Relaxed structures: In2GaP2As

In In2GaP2As, every Ga atom was replaced by B or Al. Each began in the structure of In2GaP2As, and the atoms and the lattice relaxed within its symmetry.

In2GaP2As (I-4m2), relaxed in LDA (GPAW):
{"group": "I-4m2", "cell": {"a": 4.061, "c": 17.342}, "sites": [["As", "2c", 0, 0.5, 0.25], ["Ga", "2b", 0, 0, 0.5], ["In", "4e", 0, 0, 0.1592], ["P", "4f", 0, 0.5, 0.5737]]}

In2GaP2As (I-4m2), relaxed in vdW-DF-C09 (SIESTA):
{"group": "I-4m2", "cell": {"a": 4.123, "c": 17.627}, "sites": [["As", "2c", 0, 0.5, 0.25], ["Ga", "2b", 0, 0, 0.5], ["In", "4e", 0, 0, 0.159], ["P", "4f", 0, 0.5, 0.573]]}

In2BP2As (I-4m2), relaxed in LDA (GPAW):
{"group": "I-4m2", "cell": {"a": 3.758, "c": 17.208}, "sites": [["As", "2c", 0, 0.5, 0.25], ["B", "2b", 0, 0, 0.5], ["In", "4e", 0, 0, 0.1519], ["P", "4f", 0, 0.5, 0.5577]]}

In2BP2As (I-4m2), relaxed in vdW-DF-C09 (SIESTA):
{"group": "I-4m2", "cell": {"a": 3.822, "c": 17.512}, "sites": [["As", "2c", 0, 0.5, 0.25], ["B", "2b", 0, 0, 0.5], ["In", "4e", 0, 0, 0.1521], ["P", "4f", 0, 0.5, 0.558]]}

In2AlP2As (I-4m2), relaxed in vdW-DF-C09 (SIESTA):
{"group": "I-4m2", "cell": {"a": 4.131, "c": 17.517}, "sites": [["Al", "2b", 0, 0, 0.5], ["As", "2c", 0, 0.5, 0.25], ["In", "4e", 0, 0, 0.1587], ["P", "4f", 0, 0.5, 0.5718]]}

In2AlP2As (I-4m2), held on the lattice of In2GaP2As, relaxed in LDA (GPAW):
{"group": "I-4m2", "cell": {"a": 4.065, "c": 17.311}, "sites": [["Al", "2b", 0, 0, 0.5], ["As", "2c", 0, 0.5, 0.25], ["In", "4e", 0, 0, 0.1589], ["P", "4f", 0, 0.5, 0.5726]]}

In2AlP2As (I-4m2), held on the lattice of In2GaP2As, relaxed in vdW-DF-C09 (SIESTA):
{"group": "I-4m2", "cell": {"a": 4.127, "c": 17.595}, "sites": [["Al", "2b", 0, 0, 0.5], ["As", "2c", 0, 0.5, 0.25], ["In", "4e", 0, 0, 0.1587], ["P", "4f", 0, 0.5, 0.5719]]}
